Relaxed structures: Ti3Rh2In3

In Ti3Rh2In3, one Ti atom in 9 was replaced by Nb, Hf or Ta. All runs used one cell of 24 atoms, in which the atoms and the lattice relaxed.

Ti3Rh2In3 (P-62m), relaxed in r2SCAN+D3(BJ):
{"group": "P-62m", "cell": {"a": 7.247, "c": 3.04}, "sites": [["In", "3g", 0, 0.2362, 0.5], ["Rh", "2d", "1/3", "2/3", 0.5], ["Ti", "3f", 0, 0.5823, 0]]}

Ti3Rh2In3 (P-62m), relaxed in HSE06:
{"group": "P-62m", "cell": {"a": 7.265, "c": 3.051}, "sites": [["In", "3g", 0, 0.7637, 0.5], ["Rh", "2d", "1/3", "2/3", 0.5], ["Ti", "3f", 0, 0.4205, 0]]}

Nb substituting for Ti in Ti3Rh2In3 (P-62m), 1 in 9, relaxed in r2SCAN:
{"group": "Amm2", "cell": {"a": 9.153, "b": 12.695, "c": 7.295}, "sites": [["In", "2b", 0.5, 0, 0.7627], ["In", "4c", 0.1666, 0, 0.7621], ["In", "4e", 0.5, 0.1182, 0.1195], ["In", "8f", 0.1671, 0.1183, 0.1176], ["Nb", "2a", 0, 0, 0.409], ["Rh", "4e", 0.5, 0.1675, 0.5008], ["Rh", "8f", 0.1678, 0.1693, 0.5024], ["Ti", "4c", 0.3329, 0, 0.4175], ["Ti", "4d", 0, 0.2094, 0.7905], ["Ti", "8f", 0.3335, 0.2087, 0.7919]]}

Nb substituting for Ti in Ti3Rh2In3 (P-62m), 1 in 9, relaxed in PBEsol:
{"group": "Amm2", "cell": {"a": 9.02, "b": 12.645, "c": 7.264}, "sites": [["In", "2b", 0.5, 0, 0.7617], ["In", "4c", 0.1666, 0, 0.7614], ["In", "4e", 0.5, 0.1184, 0.1198], ["In", "8f", 0.1672, 0.1186, 0.1179], ["Nb", "2a", 0, 0, 0.407], ["Rh", "4e", 0.5, 0.1677, 0.501], ["Rh", "8f", 0.1676, 0.1695, 0.5023], ["Ti", "4c", 0.3325, 0, 0.4148], ["Ti", "4d", 0, 0.2082, 0.7918], ["Ti", "8f", 0.3334, 0.2076, 0.7931]]}

Nb substituting for Ti in Ti3Rh2In3 (P-62m), 1 in 9, relaxed in r2SCAN+D3(BJ):
{"group": "Amm2", "cell": {"a": 9.071, "b": 12.642, "c": 7.262}, "sites": [["In", "2b", 0.5, 0, 0.763], ["In", "4c", 0.1666, 0, 0.7624], ["In", "4e", 0.5, 0.118, 0.1194], ["In", "8f", 0.1673, 0.1182, 0.1174], ["Nb", "2a", 0, 0, 0.408], ["Rh", "4e", 0.5, 0.1676, 0.5009], ["Rh", "8f", 0.1678, 0.1694, 0.5024], ["Ti", "4c", 0.3327, 0, 0.4165], ["Ti", "4d", 0, 0.2088, 0.7911], ["Ti", "8f", 0.3335, 0.2081, 0.7924]]}

Nb substituting for Ti in Ti3Rh2In3 (P-62m), 1 in 9, relaxed in HSE06:
{"group": "Amm2", "cell": {"a": 9.08, "b": 12.692, "c": 7.28}, "sites": [["In", "2b", 0.5, 0, 0.763], ["In", "4c", 0.1661, 0, 0.7616], ["In", "4e", 0.5, 0.1181, 0.1199], ["In", "8f", 0.1669, 0.118, 0.1175], ["Nb", "2a", 0, 0, 0.4076], ["Rh", "4e", 0.5, 0.1674, 0.5013], ["Rh", "8f", 0.1676, 0.1697, 0.503], ["Ti", "4c", 0.3312, 0, 0.4194], ["Ti", "4d", 0, 0.2101, 0.7893], ["Ti", "8f", 0.3333, 0.2094, 0.7911]]}

Hf substituting for Ti in Ti3Rh2In3 (P-62m), 1 in 9, relaxed in r2SCAN:
{"group": "Amm2", "cell": {"a": 9.294, "b": 12.628, "c": 7.296}, "sites": [["Hf", "2a", 0, 0, 0.4186], ["In", "2b", 0.5, 0, 0.7646], ["In", "4c", 0.1697, 0, 0.7665], ["In", "4e", 0.5, 0.1185, 0.1187], ["In", "8f", 0.1687, 0.1191, 0.1166], ["Rh", "4e", 0.5, 0.1666, 0.5002], ["Rh", "8f", 0.1711, 0.1683, 0.5006], ["Ti", "4c", 0.3361, 0, 0.4203], ["Ti", "4d", 0, 0.21, 0.7875], ["Ti", "8f", 0.3346, 0.2094, 0.7906]]}

Hf substituting for Ti in Ti3Rh2In3 (P-62m), 1 in 9, relaxed in PBEsol:
{"group": "Amm2", "cell": {"a": 9.179, "b": 12.57, "c": 7.259}, "sites": [["Hf", "2a", 0, 0, 0.4169], ["In", "2b", 0.5, 0, 0.7639], ["In", "4c", 0.1696, 0, 0.7661], ["In", "4e", 0.5, 0.1188, 0.1188], ["In", "8f", 0.1687, 0.1194, 0.1167], ["Rh", "4e", 0.5, 0.1666, 0.5001], ["Rh", "8f", 0.1711, 0.1683, 0.5006], ["Ti", "4c", 0.3362, 0, 0.4179], ["Ti", "4d", 0, 0.2089, 0.789], ["Ti", "8f", 0.3346, 0.2082, 0.7916]]}

Hf substituting for Ti in Ti3Rh2In3 (P-62m), 1 in 9, relaxed in r2SCAN+D3(BJ):
{"group": "Amm2", "cell": {"a": 9.213, "b": 12.575, "c": 7.264}, "sites": [["Hf", "2a", 0, 0, 0.4176], ["In", "2b", 0.5, 0, 0.7648], ["In", "4c", 0.1696, 0, 0.7667], ["In", "4e", 0.5, 0.1184, 0.1185], ["In", "8f", 0.1687, 0.1189, 0.1164], ["Rh", "4e", 0.5, 0.1666, 0.5001], ["Rh", "8f", 0.171, 0.1683, 0.5006], ["Ti", "4c", 0.3361, 0, 0.4192], ["Ti", "4d", 0, 0.2094, 0.7882], ["Ti", "8f", 0.3346, 0.2088, 0.7911]]}

Hf substituting for Ti in Ti3Rh2In3 (P-62m), 1 in 9, relaxed in HSE06:
{"group": "Amm2", "cell": {"a": 9.239, "b": 12.61, "c": 7.291}, "sites": [["Hf", "2a", 0, 0, 0.4185], ["In", "2b", 0.5, 0, 0.7651], ["In", "4c", 0.1695, 0, 0.7666], ["In", "4e", 0.5, 0.1185, 0.1189], ["In", "8f", 0.1689, 0.119, 0.1164], ["Rh", "4e", 0.5, 0.1666, 0.5003], ["Rh", "8f", 0.1709, 0.1684, 0.5006], ["Ti", "4c", 0.3363, 0, 0.4223], ["Ti", "4d", 0, 0.2107, 0.7861], ["Ti", "8f", 0.3345, 0.2102, 0.79]]}

Ta substituting for Ti in Ti3Rh2In3 (P-62m), 1 in 9, relaxed in r2SCAN:
{"group": "Amm2", "cell": {"a": 9.226, "b": 12.614, "c": 7.287}, "sites": [["In", "2b", 0.5, 0, 0.7633], ["In", "4c", 0.1677, 0, 0.7644], ["In", "4e", 0.5, 0.1183, 0.1189], ["In", "8f", 0.1671, 0.1188, 0.1173], ["Rh", "4e", 0.5, 0.1671, 0.5003], ["Rh", "8f", 0.167, 0.167, 0.5007], ["Ta", "2a", 0, 0, 0.4141], ["Ti", "4c", 0.3345, 0, 0.4184], ["Ti", "4d", 0, 0.2092, 0.7906], ["Ti", "8f", 0.3338, 0.209, 0.7914]]}

Ta substituting for Ti in Ti3Rh2In3 (P-62m), 1 in 9, relaxed in PBEsol:
{"group": "Amm2", "cell": {"a": 9.044, "b": 12.602, "c": 7.271}, "sites": [["In", "2b", 0.5, 0, 0.7621], ["In", "4c", 0.1675, 0, 0.7633], ["In", "4e", 0.5, 0.1185, 0.1194], ["In", "8f", 0.1673, 0.1191, 0.1176], ["Rh", "4e", 0.5, 0.1674, 0.5006], ["Rh", "8f", 0.167, 0.1678, 0.5012], ["Ta", "2a", 0, 0, 0.4103], ["Ti", "4c", 0.334, 0, 0.4148], ["Ti", "4d", 0, 0.2078, 0.7922], ["Ti", "8f", 0.3337, 0.2076, 0.7929]]}

Ta substituting for Ti in Ti3Rh2In3 (P-62m), 1 in 9, relaxed in r2SCAN+D3(BJ):
{"group": "Amm2", "cell": {"a": 9.133, "b": 12.572, "c": 7.257}, "sites": [["In", "2b", 0.5, 0, 0.7635], ["In", "4c", 0.1676, 0, 0.7645], ["In", "4e", 0.5, 0.1181, 0.1188], ["In", "8f", 0.1672, 0.1186, 0.1171], ["Rh", "4e", 0.5, 0.1672, 0.5004], ["Rh", "8f", 0.1672, 0.1673, 0.5009], ["Ta", "2a", 0, 0, 0.4126], ["Ti", "4c", 0.3344, 0, 0.417], ["Ti", "4d", 0, 0.2086, 0.7912], ["Ti", "8f", 0.3338, 0.2083, 0.792]]}

Ta substituting for Ti in Ti3Rh2In3 (P-62m), 1 in 9, relaxed in HSE06:
{"group": "Amm2", "cell": {"a": 9.238, "b": 12.56, "c": 7.257}, "sites": [["In", "2b", 0.5, 0, 0.7639], ["In", "4c", 0.1679, 0, 0.7648], ["In", "4e", 0.5, 0.1182, 0.1189], ["In", "8f", 0.167, 0.1187, 0.1169], ["Rh", "4e", 0.5, 0.167, 0.5004], ["Rh", "8f", 0.1674, 0.1667, 0.5006], ["Ta", "2a", 0, 0, 0.4164], ["Ti", "4c", 0.3349, 0, 0.4213], ["Ti", "4d", 0, 0.2104, 0.7891], ["Ti", "8f", 0.3339, 0.2103, 0.7902]]}
